Crystal record: AgCuAl (P21/m)

The starting structure is a calculated one from the Alexandria database (agm005650919).

How was it computed?
r2SCAN: meta-GGA DFT (VASP), gave the structure
MACE-MPA-0: machine-learned potential, relaxed for itself

Computing times, on virtual CPUs of a shared Intel Xeon server
Method | k-points | One run
r2SCAN (VASP) | 10×9×10 | not given
r2SCAN (GPAW) | 10×9×10 | 3.6 min on 8 CPUs
MACE-MPA-0 | n/a | under 1 s on 1 CPU
One run is the wall time to compute the 6-atom cell from scratch, at fixed geometry with those k-points, plus any analysis of its bands, orbitals and charges, which differs between methods.

The density of states is a broadened average over interpolated bands, and can be 20% or more from the value at the Fermi level itself.

Where are the atoms?
The crystal is monoclinic, P21/m (No. 11), with a = 4.688 Å, b = 4.401 Å, c = 4.812 Å, β = 119.0°. Its sites are Al 2e (0.320, 1/4, 0.336); Cu 2e (0.027, 3/4, 0.367); Ag 2e (0.324, 3/4, 0.009).

What is known of its stability?
At 0 K, MACE-MPA-0 finds no imaginary vibration in a supercell of 48 atoms.

What does the calculation predict?
Property | Method and value
Formation energy (eV/atom) | r2SCAN gives −0.083, MACE-MPA-0 gives −0.085
Volume per atom (Å³) | r2SCAN gives 14.47, MACE-MPA-0 gives 14.84
Bulk modulus (GPa) | MACE-MPA-0 gives 101
Density of states at E_F (states/eV per atom) | r2SCAN gives 0.26

It has no band gap in r2SCAN.